Relaxed structures: Y6SiTe3Se2

In Y6SiTe3Se2, a fraction x of the Si atoms was replaced by Ge. Every composition used one cell of 24 atoms with 2 of these sites, and the atoms and the lattice relaxed.

Y6SiTe3Se2 (C2/m), relaxed in r2SCAN:
{"group": "C2/m", "cell": {"a": 7.274, "b": 12.593, "c": 7.457, "beta": 108.96}, "sites": [["Se", "4g", 0, 0.334, 0], ["Si", "2a", 0, 0, 0], ["Te", "2d", 0, 0.5, 0.5], ["Te", "4h", 0, 0.1704, 0.5], ["Y", "4i", 0.2463, 0, 0.7811], ["Y", "8j", 0.2324, 0.1602, 0.217]]}

Y6SiTe3Se2 (C2/m), relaxed in PBEsol:
{"group": "C2/m", "cell": {"a": 7.161, "b": 12.395, "c": 7.371, "beta": 108.89}, "sites": [["Se", "4g", 0, 0.3341, 0], ["Si", "2a", 0, 0, 0], ["Te", "2d", 0, 0.5, 0.5], ["Te", "4h", 0, 0.1699, 0.5], ["Y", "4i", 0.2492, 0, 0.7801], ["Y", "8j", 0.2343, 0.1618, 0.2179]]}

Y6SiTe3Se2 (C2/m), relaxed in HSE06:
{"group": "C2/m", "cell": {"a": 7.238, "b": 12.533, "c": 7.439, "beta": 108.92}, "sites": [["Se", "4g", 0, 0.3341, 0], ["Si", "2a", 0, 0, 0], ["Te", "2d", 0, 0.5, 0.5], ["Te", "4h", 0, 0.1705, 0.5], ["Y", "4i", 0.2469, 0, 0.7811], ["Y", "8j", 0.2327, 0.1605, 0.2167]]}

Y12SiGeTe6Se4 (C2/m), relaxed in PBEsol:
{"group": "C2/m", "cell": {"a": 14.156, "b": 12.402, "c": 7.167, "beta": 99.73}, "sites": [["Ge", "2a", 0, 0, 0], ["Se", "4g", 0, 0.3341, 0], ["Se", "4h", 0, 0.1662, 0.5], ["Si", "2d", 0, 0.5, 0.5], ["Te", "4i", 0.25, 0.5, 0.2483], ["Te", "8j", 0.2494, 0.1694, 0.2504], ["Y", "4i", 0.1096, 0.5, 0.8588], ["Y", "4i", 0.1105, 0, 0.3632], ["Y", "8j", 0.1088, 0.3385, 0.3747], ["Y", "8j", 0.1096, 0.1639, 0.873]]}

Y12SiGeTe6Se4 (C2/m), relaxed in HSE06:
{"group": "C2/m", "cell": {"a": 14.287, "b": 12.538, "c": 7.243, "beta": 99.74}, "sites": [["Ge", "2a", 0, 0, 0], ["Se", "4g", 0, 0.3341, 0], ["Se", "4h", 0, 0.166, 0.5], ["Si", "2d", 0, 0.5, 0.5], ["Te", "4i", 0.25, 0.5, 0.2483], ["Te", "8j", 0.2493, 0.17, 0.2505], ["Y", "4i", 0.1089, 0.5, 0.856], ["Y", "4i", 0.1103, 0, 0.361], ["Y", "8j", 0.108, 0.3398, 0.3757], ["Y", "8j", 0.1092, 0.163, 0.8736]]}

Y6GeTe3Se2 (C2/m), relaxed in r2SCAN:
{"group": "C2/m", "cell": {"a": 7.28, "b": 12.602, "c": 7.464, "beta": 108.96}, "sites": [["Ge", "2a", 0, 0, 0], ["Se", "4g", 0, 0.3339, 0], ["Te", "2d", 0, 0.5, 0.5], ["Te", "4h", 0, 0.1694, 0.5], ["Y", "4i", 0.2496, 0.5, 0.2195], ["Y", "8j", 0.2348, 0.1623, 0.2177]]}

Y6GeTe3Se2 (C2/m), relaxed in HSE06:
{"group": "C2/m", "cell": {"a": 7.246, "b": 12.545, "c": 7.447, "beta": 108.92}, "sites": [["Ge", "2a", 0, 0, 0], ["Se", "4g", 0, 0.3339, 0], ["Te", "2d", 0, 0.5, 0.5], ["Te", "4h", 0, 0.1694, 0.5], ["Y", "4i", 0.2488, 0.5, 0.2194], ["Y", "8j", 0.2352, 0.1627, 0.2176]]}
